MgCuSi (P4/nmm)

MgCuSi was derived from MgNiSi (P4/nmm) by replacing Ni by Cu.

How was it computed?
Structure relaxed by PBEsol in the program VASP. Relaxed separately: the hybrid HSE06 (VASP).

Computing times, on virtual CPUs of a shared Intel Xeon server
Method | k-points | One run
PBEsol (VASP) | 9×9×6 | 87 s on 1 CPU
r2SCAN (VASP) | 9×9×6 | 4.9 min on 1 CPU
OFR2 (VASP) | 9×9×6 | 5.9 min on 6 CPUs
M06-SX (VASP) | 8×8×6 | 6.6 min on 12 CPUs
HSE06 (VASP) | 8×8×6 | 6.5 min on 16 CPUs
One run is the wall time to compute the 6-atom cell from scratch, at fixed geometry with those k-points, plus any analysis of its bands, orbitals and charges, which differs between methods. M06-SX (VASP) takes its exact exchange from every second k-point along each axis. HSE06 (VASP) takes its exact exchange from every second k-point along each axis.

PBEsol: This metal's shear constants change too much with the k-mesh or smearing to give. The thermal expansion is from quasi-harmonic theory to first order, for the perfect crystal. Against 74 measured crystals, r2SCAN's mean coefficient was typically 10% off, and one time in ten 30% or more. PBEsol's was no worse, at 9% and 21%. The phonons were computed in supercells, with k-meshes of their own and a smearing of 0.3 eV. The learned potential's expansion is only a rough guide: typically 10% off PBEsol's, and at times a third or more. A metal's electrons add a small part, which the learned potential leaves out. The heat capacity is that of harmonic phonons and any free electrons at the static lattice, with the work of expansion. Against 65 measured crystals, the heat capacity in r2SCAN or PBEsol was typically 1.5% off, and one time in ten 5% or more. HSE06 tends to make a metal's bands too wide and its moments too large, so a GGA is often nearer to measurement.

Where are the atoms?
The crystal is tetragonal (P4/nmm). Its primitive cell in JSON:
{"lattice_angstrom": [[3.8875, 0.0, 0.0], [0.0, 3.8875, 0.0], [0.0, 0.0, 6.1732]], "species": ["Mg", "Mg", "Si", "Si", "Cu", "Cu"], "fractional": [[0.5, 0.0, 0.331], [0.0, 0.5, 0.669], [0.5, 0.0, 0.7691], [0.0, 0.5, 0.2309], [0.0, 0.0, 0.0], [0.5, 0.5, 0.0]]}

What does the calculation predict?
Method | Formation energy (eV/atom) | Volume per atom (Å³) | Mean linear thermal expansion coefficient at 300 K (10⁻⁶/K) | Heat capacity at constant pressure at 300 K (J/(K·mol of atoms))
PBEsol | −0.186 | 15.55 | 14.8 | 23.4
HSE06 | −0.131 | 15.82 | n/a | n/a

It has no band gap in PBEsol, and the states at the Fermi level are mainly Si p and Cu d. It has none in M06-SX or HSE06 either.

What is known of its stability?
At 0 K, PBEsol finds no imaginary vibration at the zone centre.